Relaxed structures: Ag2NiSn

Biaxial strain was applied to Ag2NiSn in the (010) plane. Positive strain is tensile. Indices refer to the conventional cell of the ordered crystal (Pmn21). The atoms and the rest of the lattice relaxed, so that the only stress is the imposed one.

Ag2NiSn (Pmn21), -0.8% biaxial strain in the (010) plane, relaxed in PBEsol (VASP):
{"group": "Pmn2_1", "cell": {"a": 4.52, "b": 4.885, "c": 5.815}, "sites": [["Ag", "2a", 0, 0.1606, 0.7482], ["Ag", "2a", 0, 0.6825, 0.4981], ["Ni", "2a", 0, 0.1909, 0.2544], ["Sn", "2a", 0, 0.6847, 0.9993]]}

Ag2NiSn (Pmn21), -1.6% biaxial strain in the (010) plane, relaxed in PBEsol (VASP):
{"group": "Pmn2_1", "cell": {"a": 4.484, "b": 4.948, "c": 5.768}, "sites": [["Ag", "2a", 0, 0.1544, 0.7483], ["Ag", "2a", 0, 0.6802, 0.4977], ["Ni", "2a", 0, 0.1899, 0.2555], ["Sn", "2a", 0, 0.6805, 0.9986]]}

Ag2NiSn (Pmn21), -2.4% biaxial strain in the (010) plane, relaxed in PBEsol (VASP):
{"group": "Pmn2_1", "cell": {"a": 4.447, "b": 5.014, "c": 5.722}, "sites": [["Ag", "2a", 0, 0.1481, 0.7485], ["Ag", "2a", 0, 0.6791, 0.497], ["Ni", "2a", 0, 0.1906, 0.2564], ["Sn", "2a", 0, 0.676, 0.9981]]}

Ag2NiSn (Pmn21), -2.4% biaxial strain in the (010) plane, other dimensions held, relaxed in PBEsol (VASP):
{"group": "Pmn2_1", "cell": {"a": 4.447, "b": 4.826, "c": 5.722}, "sites": [["Ag", "2a", 0, 0.1607, 0.7486], ["Ag", "2a", 0, 0.6813, 0.4985], ["Ni", "2a", 0, 0.1889, 0.2537], ["Sn", "2a", 0, 0.6837, 0.9992]]}
